Gd12Ni6In (Im-3)

The starting structure is that of Y12Ni6In (Im-3), with Y replaced by Gd.

VASP relaxed the atoms and the lattice in PBE+U, with PBE PAW potentials (Ni_pv, In_d, Gd), a 520 eV cutoff, Gaussian smearing of 0.1 eV, U = 6 eV on Gd f and 4×4×4 k-points along the computed cell's own vectors. The spins are collinear and spin–orbit coupling is left out, so no moment has an orbital part. An atom's moment is the part within a sphere round it, so the atoms' moments needn't add up to the cell's. In a test, a search of spin orders like the one below ended with antiparallel spins for three in four known antiferromagnets, and with parallel ones for seven in eight ferromagnets.

Computing times, on virtual CPUs of a shared server
Method | k-points | Work | Runs | Total CPU time
PBE+U (VASP) | 4×4×4 | 1 cell of 19 atoms, relaxed | 4 | 66 h
A total includes any relaxation, mostly from another method's geometry, and further runs for band edges, spin states, other properties or references, whose cells and meshes can differ.

The PBE+U formation energy is against the pure elements, each relaxed by the same method, and has no fitted corrections. In a test on known compounds, such values lay typically 0.05 eV per atom from measured enthalpies, and over 0.18 in one case of ten. It doesn't show whether the crystal is stable against other compounds.

The crystal is cubic, Im-3 (No. 204), with a = 9.852 Å. These and the sites are of the conventional cell, and the computed one has 19 atoms.

Element | Site | Position | Spin moment in PBE+U (μB)
Ni | 12e | 0, 0.1226, 1/2 | −0.12
In | 2a | 0, 0, 0 | −0.05
Gd | 24g | 0, 0.3046, 0.1855 | 6.98

Net spin moment of the 19-atom cell: PBE+U gives 88.27 μB
Formation energy: PBE+U gives −0.300 eV/atom
Volume: PBE+U gives 25.16 Å³ per atom

In PBE+U the state given has parallel spins, and no gap or one of under 0.1 eV. Its spins started with sizes of 1.5 μB on Ni and 7 μB on Gd. The crystal was first relaxed from a start with the spin of Gd opposed to those of the 3d metals, and two other patterns of signs were then tried at that geometry. The first state is the one given. The nearest other had antiparallel spins that cancel, and lay 10 meV per atom of Gd above it. So small a difference leaves the true order open. The relaxation kept the symmetry of the atoms and their starting spins. Any distortions of under 0.02 Å were then averaged out.

The measured lattice constant a is 9.743 Å (quoted by Zaremba et al., 2019), while PBE+U gives 9.852 Å.